Relaxed structures: Si3GeSn2

Films of Si3GeSn2 with (100) faces were cut to different thicknesses. Hydrogen caps every broken bond. Indices refer to the conventional cell of the ordered crystal (Imm2). On the tetragonal axes of the simpler crystal in which Si and Ge aren't told apart, (100) is of the type {100}. The in-plane lattice was held at the bulk's, and all atoms relaxed.

The (100) surface of Si3GeSn2 (Imm2), 4.2 Å film, hydrogen-capped, relaxed in PBE (GPAW):
24
Lattice="17.8156 0 0 0 4.1753 0 0 0 17.8781" pbc="T T F"
H 8.388 0 6.538
H 16.997 2.088 6.544
H 2.277 0 6.586
H 10.908 2.088 6.571
H 14.253 0 6.781
H 5.032 2.088 6.752
Si 1.403 0 7.813
Ge 0.1 2.088 7.815
Sn 7.403 0 7.962
Si 13.395 0 8.018
Si 5.894 2.088 7.986
Sn 11.885 2.088 8
Sn 2.977 0 9.878
Si 14.802 0 9.892
Si 4.488 2.088 9.86
Sn 16.311 2.088 9.916
Ge 9.007 0 10.063
Si 10.311 2.088 10.065
H 13.939 0 11.127
H 5.345 2.088 11.097
H 2.001 0 11.307
H 8.089 0 11.334
H 11.185 2.088 11.292
H 17.296 2.088 11.34

The (100) surface of Si3GeSn2 (Imm2), 6.2 Å film, hydrogen-capped, relaxed in PBE (GPAW):
30
Lattice="17.8156 0 0 0 4.1753 0 0 0 19.9574" pbc="T T F"
H 8.221 0 6.413
H 11.043 2.088 6.449
H 2.314 0 6.646
H 17.02 2.088 6.566
H 14.373 0 6.844
H 4.886 2.088 6.847
Ge 0.113 2.088 7.845
Si 1.422 0 7.861
Sn 7.33 0 7.9
Sn 11.942 2.088 7.931
Si 13.459 0 8.042
Si 5.816 2.088 8.033
Sn 2.945 0 9.979
Ge 8.99 0 9.979
Si 14.794 0 9.979
Si 4.495 2.088 9.979
Si 10.328 2.088 9.979
Sn 16.341 2.088 9.979
Si 13.459 0 11.915
Si 5.816 2.088 11.925
Sn 11.942 2.088 12.026
Si 1.422 0 12.097
Sn 7.33 0 12.057
Ge 0.113 2.088 12.112
H 14.373 0 13.114
H 4.886 2.088 13.11
H 2.314 0 13.311
H 17.02 2.088 13.391
H 8.221 0 13.545
H 11.043 2.088 13.508

The (100) surface of Si3GeSn2 (Imm2), 8.3 Å film, hydrogen-capped, relaxed in PBE (GPAW):
36
Lattice="17.8156 0 0 0 4.1753 0 0 0 22.0366" pbc="T T F"
H 8.023 0 6.296
H 11.207 2.088 6.33
H 17.051 2.088 6.602
H 2.337 0 6.714
H 14.512 0 6.906
H 4.727 2.088 6.946
Sn 7.227 0 7.838
Si 1.437 0 7.923
Ge 0.128 2.088 7.893
Sn 12.029 2.088 7.857
Si 13.536 0 8.056
Si 5.727 2.088 8.076
Ge 8.99 0 9.827
Si 10.329 2.088 9.831
Si 14.797 0 10.047
Sn 16.354 2.088 10.03
Sn 2.932 0 10.068
Si 4.494 2.088 10.085
Sn 7.446 0 12.007
Si 13.401 0 11.952
Si 5.889 2.088 11.99
Sn 11.84 2.088 11.968
Si 1.421 0 12.206
Ge 0.082 2.088 12.209
Si 14.635 0 13.961
Si 4.628 2.088 13.981
Ge 9.036 0 14.143
Si 10.345 2.088 14.113
Sn 3.121 0 14.179
Sn 16.135 2.088 14.199
H 13.635 0 15.09
H 5.604 2.088 15.131
H 11.245 2.088 15.323
H 8.143 0 15.435
H 2.3 0 15.706
H 16.93 2.088 15.74
